Relaxed structures: NaBiGe2P4

In NaBiGe2P4, every Na atom was replaced by Li, K, Ag or In. Each began in the structure of NaBiGe2P4, and the atoms and the lattice relaxed within its symmetry.

InBiGe2P4 (I-4), held on the lattice of NaBiGe2P4, relaxed in PBE (GPAW):
{"group": "I-4", "cell": {"a": 6.521, "c": 9.069}, "sites": [["Bi", "2d", 0, 0.5, 0.75], ["Ge", "2a", 0, 0, 0], ["Ge", "2c", 0, 0.5, 0.25], ["In", "2b", 0, 0, 0.5], ["P", "8g", 0.2047, 0.2584, 0.1222]]}
